Computed properties of In2Al2PNSb2 (P-4m2)

This crystal was built from InGaPSb (P-4m2; itself made from InSb by substitution) by replacing Ga by Al, then making a 2 + 2 superlattice of P and N (001) planes (on the ordered crystal's own axes).

Method
Structure relaxed by r2SCAN in the program VASP. Relaxed separately: PBEsol (VASP) and the machine-learned potential PET-OMat-S.

Computing times, on virtual CPUs of a shared AMD EPYC server
Method | k-points | One run
r2SCAN (VASP) | 6×6×1 | 5.2 min on 2 CPUs
PBEsol (VASP) | 6×6×1 | 5.7 min on 1 CPU
MGGAC (VASP) | 6×6×1 | 12 min on 2 CPUs
r2SCAN+rVV10 (VASP) | 6×6×1 | 30 min on 2 CPUs
HSE06 (VASP) | 4×4×1 | 9.4 min on 12 CPUs
PET-OMat-S | n/a | under 1 s on 1 CPU
One run is the wall time to compute the 16-atom cell from scratch, at fixed geometry with those k-points, plus any analysis of its bands, orbitals and charges, which differs between methods.

A machine-learned potential finds that this structure, once disturbed, distorts and gains at least 22 meV per atom. The formation energy's elemental references include orthorhombic P.

Properties
Method | Formation energy (eV/atom) | Volume per atom (Å³)
r2SCAN | −0.137 | 23.89
PBEsol | −0.026 | 23.60
PET-OMat-S | −0.051 | 24.49

It has no band gap in r2SCAN.

Stability
At 0 K, PET-OMat-S finds a vibration that is very soft or unstable.

Structure
data_In2Al2PNSb2
_symmetry_space_group_name_H-M 'P-4m2'
_symmetry_Int_Tables_number 115
_cell_length_a 4.071
_cell_length_b 4.071
_cell_length_c 23.065
_cell_angle_alpha 90
_cell_angle_beta 90
_cell_angle_gamma 90
loop_
_atom_site_label
_atom_site_fract_x
_atom_site_fract_y
_atom_site_fract_z
N1 0 0 0.1276
P1 0 0 0.3534
Al1 0 0.5 0.1566
Al2 0.5 0 0.2977
In1 0.5 0 0.0815
In2 0 0.5 0.4201
Sb1 0.5 0.5 0.2272
Sb2 0.5 0.5 0
Sb3 0.5 0.5 0.5